NaSc2LiO4 (C2/m)

NaSc2LiO4 was derived from NaSc2CuO4 (C2/m; itself made from NaScO2 by substitution) by replacing Cu by Li.

VASP relaxed the cell in PBE, with PBE PAW potentials (Li_sv, O, Na_pv, Sc_sv), a 520 eV cutoff, Gaussian smearing of 0.02 eV. A copy was also relaxed with the machine-learned potential SevenNet-0.

Computing times, on virtual CPUs of a shared server
Method | k-points | One run
PBE (VASP) | 8×8×5 | 3.6 min on 1 CPU
SevenNet-0 | n/a | under 1 s on 1 CPU
One run is the wall time to compute the 8-atom cell from scratch, at fixed geometry with those k-points, plus any analysis of its bands, orbitals and charges, which differs between methods.

The cell's proportions changed by 44% as it relaxed.

Property | Method and value
Band gap (eV) | PBE gives 3.98
Formation energy (eV/atom) | PBE gives −2.898, SevenNet-0 gives −2.923
Volume per atom (Å³) | PBE gives 11.29, SevenNet-0 gives 11.34
Bulk modulus (GPa) | SevenNet-0 gives 99

In PBE the gap is indirect; the valence edge is mainly O p; the conduction edge is mainly Sc d.

At 0 K, SevenNet-0 finds no imaginary vibration in a supercell of 64 atoms.

The crystal is monoclinic (C2/m). Its primitive cell in extended XYZ format, in Å:
8
Lattice="5.3019 -1.5774 -0.0392 5.3019 1.5774 -0.0392 -0.8773 0 5.4082" pbc="T T T"
O 8.954 0 0.601
O 0.772 0 4.729
O 3.278 0 3.284
O 6.448 0 2.046
Na 5.302 0 -0.039
Sc 7.291 0 3.984
Sc 2.436 0 1.346
Li -0.439 0 2.704

Na has 6 O at 2.38 Å; Li has 6 O at 2.32 to 2.36 Å; Sc has 6 O at 2.11 to 2.17 Å.